Relaxed structures: RbCl

In RbCl, every Rb atom was replaced by K, Ag or Cs. Each began in the structure of RbCl, and the atoms and the lattice relaxed within its symmetry.

AgCl (Fm-3m), relaxed in r2SCAN+D4 (our DFT code):
{"group": "Fm-3m", "cell": {"a": 5.514}, "sites": [["Ag", "4a", 0, 0, 0], ["Cl", "4b", 0, 0, 0.5]]}

CsCl (Fm-3m), relaxed in r2SCAN+D4 (our DFT code):
{"group": "Fm-3m", "cell": {"a": 6.979}, "sites": [["Cl", "4b", 0, 0, 0.5], ["Cs", "4a", 0, 0, 0]]}

KCl (Fm-3m), held on the lattice of RbCl, relaxed in PBE (our DFT code):
{"group": "Fm-3m", "cell": {"a": 6.699}, "sites": [["Cl", "4b", 0, 0, 0.5], ["K", "4a", 0, 0, 0]]}

KCl (Fm-3m), held on the lattice of RbCl, relaxed in LDA (Quantum ESPRESSO):
{"group": "Fm-3m", "cell": {"a": 6.374}, "sites": [["Cl", "4b", 0, 0, 0.5], ["K", "4a", 0, 0, 0]]}

KCl (Fm-3m), held on the lattice of RbCl, relaxed in r2SCAN+D4 (our DFT code):
{"group": "Fm-3m", "cell": {"a": 6.59}, "sites": [["Cl", "4b", 0, 0, 0.5], ["K", "4a", 0, 0, 0]]}
